Relaxed structures from a DFT study of P on La's site in La2O3 (P-3m1)

They can include metastable forms and reference structures, such as a clean host or a free molecule. Learned potentials proposed many of the starting structures, and made any amorphous part.

A periodic cell (La23O36P, charge +2), relaxed in r2SCAN:
60
Lattice="7.8705 0 -6.1266 -3.9353 6.8161 -6.1266 3.9353 6.8161 6.1266" pbc="T T T"
O 5.895 5.859 -8.474
O 1.899 5.862 -8.304
O 3.94 9.097 -8.315
La 3.912 4.59 -7.647
La 5.914 7.877 -7.375
La 1.902 7.982 -7.38
O 5.659 3.783 -6.275
O 7.667 13.234 -6.277
O 2.068 3.464 -6.119
O 7.766 6.621 -6.067
O 3.966 6.866 -6.131
O -0.113 7.004 -6.067
O 1.992 10.168 -6.13
O 5.852 10.225 -6.128
La 3.994 2.369 -4.721
La -2.075 5.678 -4.718
La 5.944 5.574 -4.587
La 1.935 5.655 -4.552
La -0.103 9.108 -4.591
La 7.907 9.067 -4.556
La 5.978 12.58 -4.589
La 3.937 9.088 -4.507
O 7.904 3.76 -4.166
O 6.567 1.55 -4.148
O -2.655 8.312 -4.15
O -0.083 4.55 -4.044
O 1.944 7.965 -3.951
O 3.96 11.38 -3.956
O 3.93 4.586 -3.925
O 5.904 7.918 -3.949
O 7.844 11.332 -3.928
P 7.875 2.272 -3.769
O 4.097 2.19 -2.351
O 9.684 5.58 -2.352
O 0 2.272 -2.206
O 6.101 5.647 -2.175
O 1.901 5.669 -2.158
O -0.121 8.934 -2.179
O 7.913 9.036 -2.164
O 1.992 12.559 -2.161
O 3.938 9.092 -2.08
La 2.024 1.253 -1.553
La 9.909 7.848 -1.552
La -0.124 4.533 -1.55
La 3.988 4.54 -1.521
La 1.942 7.916 -1.526
La 5.947 7.944 -1.525
La -0.029 11.317 -1.522
La 3.92 11.405 -1.527
La 7.932 4.592 -1.24
O 2.416 3.425 -0.149
O 3.939 6.701 -0.002
O 1.867 10.276 -0.001
O 8.094 6.827 0.061
La 2.018 5.582 1.406
La 3.935 9.088 1.46
La 5.895 5.724 1.576
O 2.005 7.873 2.08
O 5.95 8.023 2.083
O 3.97 4.531 2.198

A periodic cell (La23O36P), relaxed in r2SCAN:
60
Lattice="7.8705 0 -6.1266 -3.9353 6.8161 -6.1266 3.9353 6.8161 6.1266" pbc="T T T"
O 5.907 5.911 -8.483
O 1.915 5.705 -8.237
La 3.961 4.591 -7.653
La 1.846 7.981 -7.685
La 5.882 8.033 -7.584
O 3.855 9.075 -7.42
O 5.755 3.746 -6.357
O 6.132 10.242 -6.157
O 7.896 6.667 -6.057
O 4.09 6.566 -5.982
O -0.17 6.962 -6.044
P 8.559 2.715 -4.917
La 5.917 5.59 -4.671
La -2.012 5.75 -4.713
La 3.997 9.003 -4.718
La 3.918 2.262 -4.59
La 2.009 5.629 -4.638
La 0.094 9.118 -4.633
La 7.906 9.12 -4.587
La 5.961 12.568 -4.59
O 4.006 11.283 -4.074
O 8.16 3.976 -3.977
O -0.049 4.589 -4.032
O 2.035 7.919 -4.03
O 5.95 7.923 -3.993
O -2.342 8.544 -4.005
O 5.768 1.123 -3.876
O 3.95 4.511 -3.903
O 7.901 11.375 -3.931
O 0.009 2.328 -2.21
O 1.95 5.636 -2.184
O 6.032 5.606 -2.226
O 9.775 5.745 -2.188
O 0.022 8.96 -2.24
O 3.966 9.027 -2.192
O 2.05 12.457 -2.233
O 3.807 2.315 -2.108
O 7.902 9.068 -2.14
La -0.118 4.599 -1.579
La 2.001 7.902 -1.557
La 5.974 7.921 -1.552
La 3.945 11.279 -1.573
La 1.882 1.065 -1.536
La 3.987 4.588 -1.527
La 0.003 11.329 -1.519
La 7.948 4.553 -1.397
La 9.913 8.019 -1.415
O 0.072 13.32 -0.168
O 3.899 6.763 -0.028
O 7.877 6.796 -0.014
O 1.972 10.22 -0.032
O 5.876 10.214 0.007
O 5.638 3.536 0.097
O 1.877 3.415 0.248
La 5.924 5.648 1.503
La 3.947 9.134 1.482
La 2.027 5.775 1.553
O 5.883 7.94 2.143
O 3.911 4.574 2.208
O 2.008 7.997 2.205

A periodic cell (La23O36P, charge +1, atomic moments summing to 0.5 μB), relaxed in r2SCAN:
60
Lattice="7.8705 0 -6.1266 -3.9353 6.8161 -6.1266 3.9353 6.8161 6.1266" pbc="T T T"
O 5.919 5.883 -8.473
O 1.892 5.937 -8.326
O 3.959 9.105 -8.319
La 3.891 4.572 -7.666
La 1.915 8.006 -7.353
La 5.899 7.852 -7.328
O 5.662 3.765 -6.273
O 7.675 13.226 -6.261
O 2.06 3.472 -6.118
O 7.779 6.589 -6.087
O 3.934 6.858 -6.133
O -0.093 7.039 -6.053
O 1.973 10.205 -6.142
O 5.856 10.24 -6.072
La 4.003 2.354 -4.724
La -2.05 5.708 -4.739
La 5.954 5.541 -4.58
La 1.945 5.665 -4.551
La -0.107 9.115 -4.573
La 5.972 12.491 -4.566
La 3.969 9.102 -4.469
La 7.884 9.105 -4.504
O 6.576 1.575 -4.157
O 7.918 3.772 -4.158
O -2.653 8.323 -4.167
O -0.079 4.552 -4.054
O 5.915 7.834 -3.997
O 3.867 11.403 -3.984
O 3.93 4.576 -3.926
O 1.933 7.972 -3.949
O 7.956 11.371 -3.929
P 7.883 2.28 -3.772
O 4.103 2.202 -2.36
O 9.687 5.57 -2.33
O 0.009 2.263 -2.202
O 6.093 5.65 -2.163
O 1.893 5.655 -2.169
O -0.158 8.929 -2.163
O 7.981 9 -2.126
O 1.992 12.575 -2.147
O 3.856 9.035 -2.047
La 2.049 1.257 -1.562
La -0.139 4.529 -1.563
La 5.952 8.005 -1.558
La 3.968 11.378 -1.569
La 3.978 4.549 -1.516
La 9.928 7.828 -1.513
La 1.901 7.904 -1.507
La -0.009 11.313 -1.503
La 7.917 4.616 -1.212
O 2.417 3.423 -0.136
O 3.889 6.687 0.038
O 1.856 10.25 0.004
O 8.095 6.821 0.084
La 2.014 5.588 1.427
La 3.906 9.09 1.458
La 5.867 5.747 1.572
O 1.999 7.865 2.101
O 5.942 8.046 2.079
O 3.963 4.534 2.222

A periodic cell (La23O36P), relaxed in r2SCAN:
60
Lattice="7.8705 0 -6.1266 -3.9353 6.8161 -6.1266 3.9353 6.8161 6.1266" pbc="T T T"
O 5.223 8.319 -9.998
O 5.945 5.803 -8.415
O 1.891 5.821 -8.314
La 3.923 4.552 -7.628
La 5.866 7.898 -7.51
La 1.94 8.008 -7.511
O 3.935 9.087 -7.26
O 2.009 3.432 -6.183
O 5.63 3.644 -6.238
O 4.004 6.527 -6.02
O 7.821 6.55 -6.026
O -0.209 6.994 -6.027
O 6.118 10.421 -6.023
La 4.01 2.301 -4.658
La -2.028 5.728 -4.66
La 3.936 9.087 -4.668
La 5.884 5.574 -4.631
La 1.972 5.652 -4.598
La 7.893 9.104 -4.596
La -0.081 9.161 -4.63
La 6.011 12.528 -4.633
P 7.875 2.274 -4.544
O -0.056 4.545 -4.045
O 5.886 7.942 -4.024
O 1.969 7.973 -4.026
O 3.953 11.347 -4.025
O 6.563 1.548 -3.874
O 7.902 3.774 -3.877
O 3.903 4.512 -3.888
O 7.92 11.344 -3.886
O 4.019 2.174 -2.288
O -0.002 2.275 -2.257
O 9.714 5.656 -2.288
O 1.897 5.697 -2.203
O 6.069 5.674 -2.186
O -0.087 8.944 -2.186
O 7.894 9.014 -2.201
O 3.937 9.087 -2.156
O 2.02 12.552 -2.202
La 1.968 7.931 -1.567
La 5.922 7.962 -1.566
La 3.918 11.369 -1.565
La 1.96 1.204 -1.521
La -0.053 4.509 -1.521
La 3.953 4.55 -1.497
La 9.898 7.922 -1.52
La 0.001 11.342 -1.5
La 7.935 4.538 -1.383
O 2.31 3.531 -0.112
O 3.939 6.77 -0.057
O 1.927 10.244 -0.057
O -0.063 13.275 -0.11
O 5.622 3.491 0.106
O 8.128 6.904 0.105
La 3.937 9.09 1.448
La 1.959 5.6 1.465
La 5.877 5.689 1.532
O 1.997 7.903 2.081
O 5.932 8.002 2.082
O 3.925 4.588 2.243

A periodic cell (La23O36P, charge +1, atomic moments summing to 0.6 μB), relaxed in r2SCAN:
60
Lattice="7.8705 0 -6.1266 -3.9353 6.8161 -6.1266 3.9353 6.8161 6.1266" pbc="T T T"
O 5.224 8.329 -10.035
O 5.943 5.837 -8.441
O 1.905 5.829 -8.304
La 3.944 4.56 -7.638
La 5.887 7.89 -7.44
La 1.922 7.997 -7.442
O 3.935 9.087 -7.345
O 5.705 3.625 -6.255
O 7.787 13.353 -6.252
O 2.045 3.414 -6.151
O 4.034 6.538 -6.015
O 7.806 6.561 -6.035
O -0.187 6.999 -6.035
O 6.099 10.444 -6.017
La 3.965 2.309 -4.689
La -2.011 5.687 -4.69
La 3.938 9.086 -4.653
La 1.982 5.649 -4.594
La 5.876 5.581 -4.617
La 7.89 9.116 -4.593
La -0.071 9.16 -4.619
La 6.003 12.52 -4.618
P 7.876 2.272 -4.344
O -0.043 4.545 -4.045
O 5.887 7.942 -4.029
O 1.971 7.974 -4.03
O 3.95 11.346 -4.031
O 6.575 1.541 -3.91
O 7.894 3.765 -3.913
O 3.91 4.506 -3.898
O 7.92 11.356 -3.896
O 4.053 2.16 -2.317
O 9.684 5.639 -2.315
O 0 2.272 -2.228
O 1.912 5.703 -2.203
O 6.068 5.656 -2.177
O -0.098 8.955 -2.178
O 7.882 9.029 -2.203
O 2.016 12.534 -2.203
O 3.937 9.087 -2.149
La 1.979 1.196 -1.55
La -0.055 4.523 -1.552
La 1.962 7.935 -1.575
La 5.923 7.954 -1.58
La 3.925 11.372 -1.577
La 3.945 4.529 -1.513
La 9.885 7.913 -1.549
La -0.019 11.359 -1.511
La 7.936 4.561 -1.314
O 2.255 3.478 -0.13
O 3.905 6.745 -0.027
O 1.922 10.284 -0.026
O 5.613 3.462 0.109
O 8.123 6.887 0.094
La 1.986 5.635 1.437
La 5.867 5.682 1.534
La 3.935 9.089 1.455
O 1.989 7.912 2.082
O 5.925 7.991 2.083
O 3.915 4.584 2.232

A periodic cell (La47O72P, charge +2), relaxed in r2SCAN:
120
Lattice="-11.8058 -6.8161 0 0 -13.6322 0 -7.8705 0 12.2532" pbc="T T T"
O -5.972 -17.05 0.011
O -7.934 -13.672 0.016
O -5.838 -10.262 0.015
O -9.84 -10.151 0.015
O -3.892 -6.871 0.01
O -1.941 -3.346 0.008
O -11.8 -13.891 0.122
O -3.716 -13.501 0.122
O -8.096 -6.694 0.123
La -3.897 -11.299 1.449
La -2.007 -8.033 1.438
La -7.922 -4.472 1.44
La -1.879 -1.131 1.438
La -9.804 -14.837 1.452
La -5.883 -14.754 1.512
La -11.802 -11.387 1.51
La -7.872 -11.364 1.489
La -9.909 -7.951 1.453
La -5.927 -7.944 1.512
La -3.935 -4.547 1.471
O -10.512 -18.93 1.994
O -11.802 -16.681 1.991
O -1.299 -12.107 1.994
O -9.832 -12.528 2.135
O -5.882 -12.478 2.134
O -7.897 -9.084 2.136
O -5.934 -5.658 2.11
O -1.972 -5.719 2.113
O -3.899 -2.259 2.112
O -7.825 -15.878 2.218
O -11.804 -9.143 2.216
O -3.982 -9.064 2.216
P -11.806 -18.177 2.369
O -11.806 -18.175 3.948
O -13.66 -14.841 3.854
O -9.944 -14.839 3.873
O -7.871 -11.362 3.929
O -3.825 -11.416 3.871
O -13.769 -7.82 3.853
O -9.847 -7.83 3.874
O -7.991 -4.607 3.854
O -3.936 -4.545 3.902
O -5.881 -14.758 3.952
O -11.808 -11.387 3.951
O -5.925 -7.94 3.952
La -13.788 -12.535 4.547
La -5.931 -5.65 4.543
La -3.897 -2.267 4.546
La -7.878 -15.917 4.603
La -9.829 -12.532 4.561
La -5.878 -12.473 4.559
La -11.813 -9.078 4.601
La -7.906 -9.081 4.561
La -3.921 -9.088 4.6
La -13.825 -19.341 4.821
La -11.805 -15.847 4.827
La -9.791 -5.711 4.824
O -15.67 -13.656 6.044
O -13.79 -10.151 6.043
O -5.96 -3.461 6.045
O -15.676 -20.415 6.097
O -13.72 -17.062 6.091
O -11.81 -13.704 6.097
O -7.919 -13.677 6.063
O -9.854 -10.165 6.062
O -5.843 -10.244 6.061
O -11.818 -6.759 6.089
O -7.932 -6.776 6.097
O -9.881 -3.447 6.091
La -15.741 -11.36 7.573
La -7.87 -11.361 7.606
La -11.795 -11.35 7.606
La -5.898 -7.97 7.606
La -5.919 -1.133 7.606
La -15.777 -18.174 7.665
La -13.769 -14.732 7.672
La -9.817 -14.741 7.665
La -13.81 -7.967 7.67
La -9.823 -7.986 7.663
La -7.842 -4.57 7.672
La -11.807 -4.546 7.705
O -15.719 -15.89 8.262
O -11.803 -15.909 8.288
O -13.783 -12.46 8.257
O -9.827 -12.467 8.259
O -5.935 -12.502 8.259
O -15.77 -9.115 8.256
O -11.831 -9.077 8.26
O -7.851 -9.115 8.259
O -13.773 -5.677 8.291
O -9.844 -5.683 8.289
O -5.866 -5.694 8.257
O -7.868 -2.301 8.261
O -15.757 -18.215 10.049
O -17.733 -14.757 10.016
O -9.862 -14.737 10.05
O -11.805 -11.388 10.016
O -17.684 -7.937 10.017
O -9.798 -7.948 10.048
O -13.693 -14.702 10.125
O -15.742 -11.361 10.078
O -7.871 -11.362 10.103
O -13.872 -7.917 10.125
O -7.854 -4.649 10.124
O -11.807 -4.545 10.137
La -15.729 -15.894 10.722
La -11.765 -15.892 10.741
La -17.668 -12.545 10.721
La -13.754 -12.436 10.722
La -15.803 -9.103 10.722
La -11.822 -9.084 10.721
La -13.808 -5.653 10.743
La -9.847 -5.723 10.741
La -7.863 -2.288 10.721
La -17.746 -19.316 10.776
La -9.824 -12.463 10.775
La -7.849 -9.119 10.774
O -17.392 -16.839 12.146
O -10.172 -10.054 12.143
O -7.851 -0.375 12.145

A periodic cell (La47O72P), relaxed in r2SCAN:
120
Lattice="-11.8058 -6.8161 0 0 -13.6322 0 -7.8705 0 12.2532" pbc="T T T"
O -7.9 -13.648 0.004
O -9.832 -10.197 0.005
O -5.876 -10.248 0.005
O -3.912 -6.84 0.026
O -5.928 -3.42 0.026
O -1.961 -3.385 0.025
O -11.819 -13.904 0.176
O -3.695 -13.513 0.176
O -8.094 -6.672 0.175
La -9.817 -14.863 1.494
La -5.856 -14.753 1.528
La -11.81 -11.413 1.53
La -7.87 -11.364 1.512
La -3.867 -11.3 1.495
La -2.004 -8.042 1.486
La -9.926 -7.927 1.493
La -5.94 -7.927 1.527
La -7.923 -4.472 1.485
La -3.934 -4.548 1.502
La -1.875 -1.13 1.483
P -11.806 -18.181 1.565
O -9.824 -12.542 2.148
O -5.872 -12.469 2.146
O -7.911 -9.082 2.147
O -5.93 -5.653 2.147
O -1.979 -5.724 2.148
O -3.893 -2.267 2.148
O -13.108 -18.926 2.236
O -11.8 -16.68 2.235
O -7.803 -15.86 2.223
O -11.797 -9.172 2.223
O -4.009 -9.058 2.225
O -10.509 -5.304 2.235
O -13.691 -14.832 3.879
O -9.917 -14.833 3.893
O -3.843 -11.403 3.893
O -13.76 -7.854 3.877
O -9.851 -7.856 3.892
O -7.963 -4.588 3.877
O -3.935 -4.547 3.936
O -5.846 -14.738 3.956
O -11.803 -11.43 3.958
O -7.869 -11.363 3.954
O -5.96 -7.924 3.957
La -7.849 -15.905 4.638
La -13.785 -12.541 4.587
La -9.832 -12.544 4.589
La -5.865 -12.474 4.588
La -11.814 -9.112 4.639
La -7.912 -9.072 4.588
La -3.947 -9.074 4.639
La -5.932 -5.652 4.587
La -3.893 -2.265 4.587
La -13.765 -19.317 4.732
La -11.81 -15.914 4.732
La -9.84 -5.676 4.731
O -11.805 -18.18 5.053
O -11.811 -13.694 6.118
O -7.883 -13.675 6.086
O -15.698 -13.645 6.065
O -13.787 -10.187 6.064
O -9.863 -10.195 6.086
O -5.859 -10.221 6.086
O -15.688 -6.796 6.118
O -7.918 -6.786 6.118
O -5.93 -3.443 6.063
O -14.028 -16.868 6.217
O -11.829 -7.129 6.218
O -9.555 -3.279 6.218
La -15.739 -11.364 7.603
La -7.869 -11.364 7.625
La -11.803 -4.549 7.606
La -15.753 -18.127 7.66
La -13.786 -14.777 7.663
La -9.784 -14.788 7.661
La -11.786 -11.4 7.656
La -13.762 -7.965 7.663
La -9.877 -7.995 7.66
La -5.941 -7.954 7.657
La -7.867 -4.536 7.663
La -5.881 -1.107 7.657
O -11.791 -15.943 8.266
O -13.788 -12.475 8.289
O -9.813 -12.492 8.285
O -5.92 -12.483 8.287
O -15.754 -9.119 8.289
O -7.873 -9.118 8.286
O -13.748 -5.656 8.267
O -9.873 -5.679 8.268
O -5.87 -5.683 8.288
O -15.777 -15.845 8.356
O -11.841 -9.157 8.355
O -7.796 -2.276 8.357
O -15.746 -18.197 10.078
O -17.781 -14.753 10.084
O -9.849 -14.758 10.078
O -13.675 -14.724 10.147
O -15.739 -11.363 10.09
O -11.785 -11.437 10.084
O -7.869 -11.364 10.065
O -9.819 -7.954 10.078
O -17.655 -7.903 10.085
O -13.864 -7.895 10.146
O -7.877 -4.657 10.146
O -11.804 -4.548 10.134
La -11.754 -15.922 10.741
La -17.673 -12.527 10.743
La -13.765 -12.457 10.744
La -15.782 -9.107 10.744
La -9.874 -5.723 10.743
La -13.786 -5.632 10.741
La -17.739 -19.28 10.807
La -15.729 -15.871 10.759
La -9.79 -12.49 10.806
La -11.842 -9.102 10.759
La -7.885 -9.138 10.807
La -7.843 -2.304 10.759
O -17.361 -16.836 12.211
O -10.191 -10.031 12.211
O -7.864 -0.408 12.21

A periodic cell (La47O72P, charge +1, atomic moments summing to 0.5 μB), relaxed in r2SCAN:
120
Lattice="-11.8058 -6.8161 0 0 -13.6322 0 -7.8705 0 12.2532" pbc="T T T"
O -5.999 -17.07 0
O -7.936 -13.678 0.038
O -5.842 -10.279 0.022
O -3.906 -6.905 0.004
O -1.94 -3.382 0.034
O -11.799 -13.922 0.122
O -3.737 -13.506 0.128
O -8.073 -6.703 0.12
La -7.918 -4.481 1.449
La -9.809 -14.843 1.463
La -5.91 -14.749 1.524
La -7.883 -11.369 1.506
La -3.893 -11.326 1.472
La -1.993 -8.081 1.465
La -5.918 -7.956 1.525
La -9.895 -7.93 1.469
La -3.899 -4.55 1.525
La -1.887 -1.22 1.464
La -11.848 -11.386 1.562
O -10.514 -18.937 2.004
O -11.797 -16.685 2.002
O -1.3 -12.101 2.001
O -9.834 -12.541 2.143
O -7.9 -9.089 2.149
O -1.98 -5.818 2.114
O -5.939 -5.675 2.115
O -3.977 -2.248 2.085
O -7.833 -15.893 2.235
O -5.885 -12.478 2.162
O -11.715 -9.133 2.201
O -3.983 -9.085 2.236
P -11.808 -18.183 2.379
O -13.77 -7.758 3.837
O -13.667 -14.857 3.891
O -9.936 -14.864 3.888
O -7.864 -11.373 3.95
O -3.829 -11.42 3.898
O -9.847 -7.841 3.903
O -8.009 -4.622 3.866
O -4.011 -4.6 3.946
O -11.804 -18.177 3.959
O -5.876 -14.771 3.982
O -11.745 -11.437 3.995
O -5.929 -7.965 3.968
La -13.792 -12.494 4.538
La -3.844 -2.304 4.514
La -7.868 -15.938 4.618
La -9.807 -12.564 4.582
La -5.871 -12.487 4.587
La -11.867 -9.12 4.574
La -7.915 -9.098 4.579
La -3.927 -9.094 4.624
La -5.966 -5.679 4.567
La -9.805 -5.73 4.848
La -13.822 -19.337 4.853
La -11.804 -15.848 4.851
O -13.713 -17.06 6.122
O -15.686 -13.684 6.089
O -11.786 -13.735 6.142
O -7.912 -13.703 6.085
O -5.842 -10.258 6.094
O -13.792 -10.167 6.075
O -9.83 -10.192 6.113
O -15.666 -6.786 6.13
O -11.827 -6.753 6.119
O -7.939 -6.792 6.116
O -9.888 -3.464 6.126
O -6.012 -3.491 6.087
La -15.748 -11.385 7.576
La -11.785 -11.371 7.617
La -7.876 -11.375 7.63
La -5.889 -7.98 7.627
La -5.922 -1.161 7.608
La -15.78 -18.196 7.686
La -9.823 -14.758 7.7
La -13.773 -14.746 7.683
La -13.808 -7.983 7.687
La -9.828 -8.012 7.674
La -11.808 -4.564 7.736
La -7.846 -4.582 7.696
O -15.717 -15.911 8.281
O -11.809 -15.927 8.324
O -13.779 -12.477 8.261
O -9.82 -12.492 8.292
O -5.939 -12.526 8.273
O -15.773 -9.136 8.261
O -11.829 -9.095 8.275
O -7.846 -9.126 8.28
O -13.772 -5.69 8.319
O -9.848 -5.707 8.314
O -5.876 -5.707 8.279
O -7.874 -2.317 8.294
O -17.727 -14.769 10.031
O -11.799 -11.408 10.024
O -17.682 -7.96 10.02
O -15.763 -18.234 10.062
O -9.871 -14.764 10.087
O -13.698 -14.714 10.139
O -15.737 -11.384 10.076
O -7.866 -11.375 10.122
O -9.8 -7.973 10.062
O -13.873 -7.938 10.134
O -7.861 -4.668 10.148
O -11.806 -4.563 10.167
La -15.726 -15.915 10.735
La -17.665 -12.552 10.742
La -13.748 -12.447 10.726
La -15.806 -9.128 10.729
La -11.821 -9.103 10.736
La -7.854 -2.305 10.748
La -17.745 -19.344 10.783
La -11.78 -15.912 10.771
La -9.815 -12.488 10.815
La -7.842 -9.13 10.788
La -9.854 -5.752 10.771
La -13.805 -5.672 10.774
O -7.841 -0.377 12.137
O -17.395 -16.849 12.156
O -17.678 -10.18 12.244
O -10.18 -10.092 12.155

A periodic cell (La23O36P), relaxed in r2SCAN:
60
Lattice="7.8705 0 -6.1266 -3.9353 6.8161 -6.1266 3.9353 6.8161 6.1266" pbc="T T T"
O 5.317 7.957 -10.096
O 3.934 9.242 -8.575
O 1.903 5.749 -8.323
O 5.925 5.724 -8.32
La 3.924 4.554 -7.634
La 1.997 7.966 -7.579
La 5.891 7.935 -7.533
O 5.632 3.605 -6.217
O 7.791 6.915 -6.176
O 3.904 6.976 -6.232
O 1.998 3.447 -6.105
O -0.096 6.897 -6.072
O 1.951 10.065 -6.132
O 5.853 10.18 -6.148
La 3.987 2.335 -4.689
La -0.062 9.096 -4.657
La 5.964 12.45 -4.661
La -2.051 5.632 -4.646
La 5.914 5.664 -4.558
La 3.884 9.103 -4.595
La 1.899 5.666 -4.542
La 7.859 9.025 -4.548
P 7.898 2.038 -4.068
O 6.546 1.129 -4.01
O 3.945 11.372 -4.006
O -0.039 4.539 -3.934
O 3.895 4.586 -3.931
O 7.896 4.944 -3.855
O 1.935 7.928 -3.938
O 5.842 7.947 -3.921
O 7.853 11.288 -3.908
O 4.071 2.188 -2.346
O -0.116 9.005 -2.276
O 2.027 12.533 -2.256
O 9.915 5.725 -2.16
O 0.023 2.289 -2.139
O 1.901 5.665 -2.105
O 7.866 9.035 -2.126
O 3.894 9.128 -2.146
O 5.911 5.721 -2.013
La 7.939 4.677 -1.551
La 0.051 11.346 -1.557
La 3.92 11.393 -1.551
La 1.991 1.175 -1.503
La 3.931 4.505 -1.516
La 1.907 7.947 -1.514
La 5.85 8.001 -1.493
La -0.062 4.52 -1.424
La 9.903 7.976 -1.442
O 2.353 3.343 -0.159
O 0.08 13.248 -0.105
O 3.902 6.901 0.019
O 1.907 10.234 -0.019
O 8.071 6.88 0.105
La 2.019 5.705 1.522
La 5.929 5.727 1.488
La 3.937 9.092 1.516
O 3.995 4.548 2.12
O 5.935 8 2.108
O 1.988 7.967 2.202

A periodic cell (La23O36P, charge +2), relaxed in HSE06:
60
Lattice="7.8705 0 -6.1266 -3.9353 6.8161 -6.1266 3.9353 6.8161 6.1266" pbc="T T T"
O 5.896 5.859 -8.479
O 1.896 5.861 -8.31
O 3.938 9.096 -8.312
La 3.917 4.592 -7.648
La 5.915 7.876 -7.384
La 1.899 7.982 -7.384
O 5.648 3.797 -6.273
O 7.657 13.217 -6.276
O 2.067 3.468 -6.123
O 7.76 6.621 -6.063
O 3.964 6.876 -6.138
O -0.111 7.008 -6.065
O 2.002 10.165 -6.134
O 5.842 10.217 -6.133
La 3.981 2.375 -4.714
La -2.078 5.67 -4.713
La 5.931 5.58 -4.586
La -0.095 9.113 -4.587
La 5.977 12.57 -4.586
La 1.933 5.656 -4.54
La 3.937 9.085 -4.513
La 7.909 9.07 -4.541
O 7.903 3.761 -4.159
O 6.565 1.55 -4.143
O -2.657 8.313 -4.145
O -0.083 4.548 -4.039
O 5.904 7.923 -3.954
O 1.948 7.963 -3.953
O 3.959 11.373 -3.96
O 3.925 4.586 -3.922
O 7.843 11.33 -3.924
P 7.873 2.273 -3.763
O 4.095 2.189 -2.354
O 9.684 5.581 -2.352
O 0 2.273 -2.194
O 6.101 5.65 -2.181
O 1.899 5.675 -2.16
O -0.119 8.933 -2.183
O 7.91 9.032 -2.162
O 1.998 12.557 -2.162
O 3.937 9.09 -2.095
La 2.033 1.251 -1.555
La -0.13 4.543 -1.555
La 9.905 7.839 -1.558
La 3.987 4.538 -1.52
La 1.941 7.923 -1.542
La 5.943 7.942 -1.544
La -0.03 11.317 -1.519
La 3.925 11.4 -1.545
La 7.932 4.593 -1.246
O 2.435 3.428 -0.149
O 3.945 6.702 -0.003
O 1.868 10.276 0.001
O 8.098 6.822 0.062
La 2.033 5.587 1.415
La 3.937 9.088 1.476
La 5.9 5.723 1.588
O 2.007 7.876 2.087
O 5.948 8.02 2.09
O 3.978 4.534 2.204

A periodic cell (La23O36P, charge +1, net moment 1 μB), relaxed in HSE06:
60
Lattice="7.8705 0 -6.1266 -3.9353 6.8161 -6.1266 3.9353 6.8161 6.1266" pbc="T T T"
O 5.918 5.882 -8.471
O 1.883 5.929 -8.333
O 3.96 9.109 -8.301
La 3.876 4.567 -7.665
La 1.912 8.004 -7.365
La 5.907 7.857 -7.338
O 5.637 3.791 -6.28
O 7.668 13.198 -6.261
O 3.929 6.878 -6.15
O 1.984 10.2 -6.154
O 2.06 3.47 -6.121
O 7.772 6.579 -6.087
O -0.096 7.049 -6.055
O 5.844 10.233 -6.075
La 3.993 2.362 -4.716
La -2.055 5.703 -4.724
La 5.95 5.537 -4.574
La -0.097 9.117 -4.576
La 5.971 12.462 -4.564
La 1.942 5.664 -4.543
La 3.976 9.104 -4.466
La 7.875 9.104 -4.497
O -2.651 8.329 -4.153
O 6.575 1.576 -4.14
O 7.916 3.776 -4.147
O -0.082 4.548 -4.047
O 5.91 7.831 -4.009
O 1.939 7.969 -3.954
O 3.86 11.4 -3.997
O 3.926 4.582 -3.925
O 7.958 11.362 -3.924
P 7.883 2.284 -3.754
O 4.095 2.199 -2.362
O 9.686 5.575 -2.329
O 0.01 2.27 -2.186
O 1.895 5.659 -2.175
O 6.093 5.664 -2.164
O -0.149 8.934 -2.17
O 3.852 9.03 -2.059
O 7.978 8.991 -2.13
O 2.01 12.57 -2.148
La 2.056 1.256 -1.566
La -0.141 4.545 -1.566
La 5.942 8.023 -1.586
La 3.985 11.36 -1.593
La 3.984 4.545 -1.514
La 9.932 7.814 -1.519
La 1.898 7.906 -1.527
La -0.008 11.319 -1.501
La 7.915 4.62 -1.218
O 2.451 3.428 -0.142
O 3.888 6.682 0.043
O 1.854 10.25 0.004
O 8.113 6.82 0.084
La 2.027 5.597 1.432
La 3.906 9.088 1.48
La 5.865 5.748 1.587
O 1.999 7.872 2.109
O 5.941 8.043 2.086
O 3.969 4.534 2.227

A periodic cell (La23O36P), relaxed in HSE06:
60
Lattice="7.8705 0 -6.1266 -3.9353 6.8161 -6.1266 3.9353 6.8161 6.1266" pbc="T T T"
O 5.221 8.319 -9.991
O 5.946 5.805 -8.416
O 1.886 5.816 -8.32
La 3.921 4.548 -7.625
La 5.869 7.909 -7.531
La 1.948 8.003 -7.532
O 3.936 9.087 -7.24
O 2.01 3.432 -6.179
O 5.605 3.664 -6.24
O 4.006 6.516 -6.024
O 7.811 6.525 -6.015
O -0.222 7.011 -6.016
O 6.13 10.43 -6.024
La 4 2.306 -4.655
La -2.027 5.719 -4.656
La 3.937 9.086 -4.669
La 5.862 5.579 -4.633
La 1.97 5.654 -4.587
La 7.896 9.102 -4.587
La -0.067 9.173 -4.636
La 6.013 12.509 -4.635
P 7.872 2.272 -4.537
O -0.054 4.541 -4.034
O 1.98 7.972 -4.028
O 5.882 7.952 -4.028
O 3.948 11.338 -4.03
O 6.563 1.546 -3.865
O 7.897 3.771 -3.866
O 3.894 4.512 -3.887
O 7.922 11.338 -3.886
O 4.022 2.173 -2.289
O 9.71 5.655 -2.289
O 0.001 2.272 -2.24
O 1.887 5.71 -2.205
O 6.067 5.684 -2.192
O -0.076 8.945 -2.194
O 7.887 9.003 -2.204
O 3.937 9.088 -2.17
O 2.034 12.552 -2.205
La 1.972 7.941 -1.581
La 5.912 7.96 -1.582
La 3.924 11.362 -1.584
La 1.974 1.201 -1.522
La -0.059 4.516 -1.523
La 3.951 4.556 -1.501
La 9.894 7.915 -1.522
La 0.004 11.341 -1.5
La 7.928 4.535 -1.403
O 2.34 3.544 -0.115
O 3.937 6.767 -0.052
O 1.928 10.249 -0.053
O -0.07 13.241 -0.113
O 5.611 3.497 0.101
O 8.155 6.911 0.113
La 1.965 5.607 1.472
La 5.88 5.691 1.54
La 3.936 9.088 1.465
O 1.998 7.905 2.093
O 5.93 8 2.092
O 3.93 4.595 2.239
